GdCu5In (Pnma)

The starting structure is that of PrCu5In (Pnma), with Pr replaced by Gd.

VASP relaxed the atoms and the lattice in PBE+U, with PBE PAW potentials (Cu, In_d, Gd), a 520 eV cutoff, Gaussian smearing of 0.1 eV, U = 6 eV on Gd f and 3×5×3 k-points along the computed cell's own vectors. The spins are collinear and spin–orbit coupling is left out, so no moment has an orbital part. An atom's moment is the part within a sphere round it, so the atoms' moments needn't add up to the cell's. In a test, a search of spin orders like the one below ended with antiparallel spins for three in four known antiferromagnets, and with parallel ones for seven in eight ferromagnets.

Computing times, on virtual CPUs of a shared server
Method | k-points | Work | Runs | Total CPU time
PBE+U (VASP) | 3×5×3 | 1 cell of 28 atoms, relaxed | 5 | 45 h
A total includes any relaxation, mostly from another method's geometry, and further runs for band edges, spin states, other properties or references, whose cells and meshes can differ.

The PBE+U formation energy is against the pure elements, each relaxed by the same method, and has no fitted corrections. In a test on known compounds, such values lay typically 0.05 eV per atom from measured enthalpies, and over 0.18 in one case of ten. It doesn't show whether the crystal is stable against other compounds.

The crystal is orthorhombic, Pnma (No. 62), with a = 8.353 Å, b = 5.084 Å, c = 10.562 Å. These and the sites are of the conventional cell, and the computed one has 28 atoms.

Element | Site | Position | Spin moment in PBE+U (μB)
Cu | 4c | 0.3161, 1/4, 0.2440 | 0.01
Cu | 8d | 0.0679, 0.5010, 0.3127 | 0.01
Cu | 4c | 0.0580, 1/4, 0.1052 | 0.00
Cu | 4c | 0.4155, 1/4, 0.0167 | 0.00
In | 4c | 0.1385, 1/4, 0.8610 | 0.01
Gd | 4c | 0.2469, 3/4, 0.0601 | 6.94

Property | Method and value
Net spin moment of the 28-atom cell | PBE+U gives 29.49 μB
Formation energy | PBE+U gives −0.207 eV/atom
Volume | PBE+U gives 16.02 Å³ per atom

In PBE+U the state given has parallel spins, and no gap or one of under 0.1 eV. Its spins started with sizes of 7 μB on Gd. The crystal was first relaxed from a start with parallel spins, and two other patterns of signs were then tried at that geometry. The first state is the one given. The nearest other had antiparallel spins that cancel, and lay 5 meV per atom of Gd above it. So small a difference leaves the true order open. The relaxation kept the symmetry of the atoms and their starting spins. Any distortions of under 0.02 Å were then averaged out.